Relaxed structures: CdZn3O4

In CdZn3O4, every Zn atom was replaced by Mg or Co. Each began in the structure of CdZn3O4, and the atoms and the lattice relaxed within its symmetry.

CdZn3O4 (R-3m), relaxed in PBEsol (our DFT code):
{"group": "R-3m", "cell": {"a": 3.081, "c": 30.512}, "sites": [["Cd", "3b", 0, 0, 0.5], ["O", "6c", 0, 0, 0.1179], ["O", "6c", 0, 0, 0.3729], ["Zn", "3a", 0, 0, 0], ["Zn", "6c", 0, 0, 0.254]]}

CdZn3O4 (R-3m), relaxed in HSE06 (our DFT code):
{"group": "R-3m", "cell": {"a": 3.091, "c": 30.552}, "sites": [["Cd", "3b", 0, 0, 0.5], ["O", "6c", 0, 0, 0.1184], ["O", "6c", 0, 0, 0.373], ["Zn", "3a", 0, 0, 0], ["Zn", "6c", 0, 0, 0.2539]]}

CdZn3O4 (R-3m), relaxed in WC (SIESTA):
{"group": "R-3m", "cell": {"a": 3.082, "c": 30.271}, "sites": [["Cd", "3b", 0, 0, 0.5], ["O", "6c", 0, 0, 0.1177], ["O", "6c", 0, 0, 0.3728], ["Zn", "3a", 0, 0, 0], ["Zn", "6c", 0, 0, 0.2542]]}

CdMg3O4 (R-3m), relaxed in HSE06 (our DFT code):
{"group": "R-3m", "cell": {"a": 3.052, "c": 30.377}, "sites": [["Cd", "3b", 0, 0, 0.5], ["Mg", "3a", 0, 0, 0], ["Mg", "6c", 0, 0, 0.2541], ["O", "6c", 0, 0, 0.1174], ["O", "6c", 0, 0, 0.3729]]}

CdCo3O4 (R-3m), spin-polarized, not the ground state, relaxed in PBEsol (our DFT code):
{"group": "R-3m", "cell": {"a": 3.101, "c": 28.709}, "sites": [["Cd", "3b", 0, 0, 0.5], ["Co", "3a", 0, 0, 0], ["Co", "6c", 0, 0, 0.259], ["O", "6c", 0, 0, 0.1146], ["O", "6c", 0, 0, 0.3709]]}

CdCo3O4 (R-3m), spin-polarized, not the ground state, relaxed in r2SCAN (our DFT code):
{"group": "R-3m", "cell": {"a": 3.103, "c": 29.336}, "sites": [["Cd", "3b", 0, 0, 0.5], ["Co", "3a", 0, 0, 0], ["Co", "6c", 0, 0, 0.2572], ["O", "6c", 0, 0, 0.1162], ["O", "6c", 0, 0, 0.3715]]}

CdCo3O4 (R-3m), spin-polarized, not the ground state, relaxed in WC (SIESTA):
{"group": "R-3m", "cell": {"a": 3.099, "c": 28.881}, "sites": [["Cd", "3b", 0, 0, 0.5], ["Co", "3a", 0, 0, 0], ["Co", "6c", 0, 0, 0.2583], ["O", "6c", 0, 0, 0.1149], ["O", "6c", 0, 0, 0.371]]}
